Crystal record: SrSnTe2 (Cm)

SrSnTe2 was built from SrSnSe2 (Cm) by replacing Se by Te.

Method
Structure relaxed by HSE06 in our DFT code. Relaxed separately: r2SCAN (our DFT code) and the machine-learned potential PET-MAD-S 1.6.

Computing times, on virtual CPUs of a shared AMD EPYC server
Method | k-points | One run
HSE06 (our DFT code) | 6×6×4 | 2.1 min on 2 CPUs
HSE06 (VASP) | 4×4×3 | not given
r2SCAN (our DFT code) | 6×6×4 | 56 s on 1 CPU
mBJ (VASP) | 6×6×4 | not given
TASK (VASP) | 6×6×4 | not given
Hartree-Fock (VASP) | 4×4×3 | not given
PET-MAD-S 1.6 | n/a | under 1 s on 1 CPU
One run is the wall time to compute the 4-atom cell from scratch, at fixed geometry with those k-points, plus any analysis of its bands, orbitals and charges, which differs between methods. Semilocal runs correct the energies, forces and stresses of HSE06 (VASP) for a coarse k-mesh, and a single run's time leaves them out.

Spin-orbit coupling is left out of the properties listed below, though the crystal holds Te.

Structure
The crystal is monoclinic (Cm). Its primitive cell in POSCAR format:
SrSnTe2
1.0
3.3067 -3.2727 -0.0206
3.3067 3.2727 -0.0206
-0.0445 0 6.662
Te Sr Sn
2 1 1
Direct
0.0217 0.0217 0.5001
0.5022 0.5022 0.9761
0.0044 0.0044 0.9964
0.4745 0.4745 0.5283

Sr has 6 Te at 3.28 to 3.36 Å; Sn has 6 Te at 2.99 to 3.69 Å.

Properties
Property | HSE06 | r2SCAN | PET-MAD-S 1.6
Band gap (eV) | 1.10 | 0.98 | n/a
Formation energy (eV/atom) | −1.099 | −1.137 | −1.168
Volume per atom (Å³) | 36.05 | 36.36 | 35.60
Harmonic-mean electron mass (m_e) | n/a | 0.380 | n/a
Harmonic-mean hole mass (m_e) | n/a | 0.20 | n/a
Highest TO phonon at Γ (cm⁻¹) | n/a | n/a | 143

In HSE06 the gap is direct. Hartree-Fock typically makes a semiconductor's gap 5.9 eV too wide. Hartree-Fock in the program VASP disagrees on the band gap, giving 5.22 eV. LDA in the program GPAW disagrees on the band gap, giving 0.55 eV. The cohesive energies that follow leave out zero-point motion and spin-orbit coupling. Auxiliary-field quantum Monte Carlo (AFQMC, in our DFT code with VASP) gives a cohesive energy of 3.57 ± 0.05 eV/atom at the HSE06 geometry, while PBEsol gives 3.73, r2SCAN gives 3.53, Hartree-Fock gives 2.05 and the RPA on Hartree-Fock's orbitals gives 3.26.

Stability
At 0 K, PBEsol in our DFT code finds a vibration that is very soft or unstable.